Computed properties of AgNiP (F-43m)

This crystal was derived from CuNiP (F-43m) by replacing Cu by Ag.

r2SCAN: meta-GGA DFT (our DFT code), gave the structure
PBEsol: plane-wave DFT (our DFT code), relaxed for itself

Computing times, on virtual CPUs of a shared AMD EPYC server
Method | k-points | One run
r2SCAN (our DFT code) | 11×11×11 | 25 s on 1 CPU
PBEsol (our DFT code) | 11×11×11 | 16 s on 1 CPU
LAK (VASP) | 11×11×11 | not given
HSE06 (our DFT code) | 9×9×9 | 52 s on 2 CPUs
PBEsol+DMFT (w2dynamics) | 18×18×18 | not given
One run is the wall time to compute the 3-atom cell from scratch, at fixed geometry with those k-points, plus any analysis of its bands, orbitals and charges, which differs between methods. DMFT's k-points and times are for primitive cells, which can have fewer atoms, and one run covers its bands and all the iterations of its loop.

The properties listed below are for a state with no moment on Ni. The formation energy's elemental references include orthorhombic P. The plasma energy is the unscreened one, from the bands' slopes on the Fermi surface, which was sampled on a fine grid of its own, and not on the k-mesh. It is not the plasmon's energy, which is shifted by transitions between bands. Among metals that have been measured, Drude fits to optical data mostly come within 10% of such values for simple and noble metals. They are up to about 40% lower for transition metals and their compounds, and lower still for strongly correlated ones. The resistivity is only the part that phonons cause in a perfect, ordered crystal, by the Boltzmann equation with harmonic phonons and no thermal expansion. In tests, half of 74 compounds measured 1.1 to 2 times r2SCAN's value, or 1.2 to 2.1 times PBEsol's, in part from their defects. A quarter measured more, carbides often several times as much, and a few about a third less than was computed.

The crystal is cubic, F-43m (No. 216), with a = 5.643 Å. Its sites are P 4c (1/4, 1/4, 1/4); Ni 4a (0, 0, 0); Ag 4b (0, 0, 1/2).

Method | Formation energy (eV/atom) | Volume per atom (Å³) | Resistivity from phonons at 300 K (mean over directions), in μΩ cm | Drude plasma energy (mean over directions), in eV
r2SCAN | 0.090 | 14.97 | n/a | 6.57
PBEsol | 0.030 | 14.58 | 17.4 | 6.57

It has no band gap in r2SCAN, and the states at the Fermi level are mainly Ni d and P p. It has none in HSE06 either. Dynamical mean-field theory (PBEsol+DMFT in w2dynamics; U = 8.5 eV and J = 0.93 eV on Ni d; a static U of 2 eV on P p) describes the paramagnet at 600 K. Such results depend on U and J, and some true Mott insulators stay metals. The paramagnet is a Fermi liquid. It has a mass enhancement of 1.4 and no large unscreened d moment.

At 0 K, r2SCAN finds an imaginary vibration in a supercell of 192 atoms, which may only come from too few k-points, though PBEsol finds no imaginary vibration in a supercell of 192 atoms. In r2SCAN it is unstable against its elements.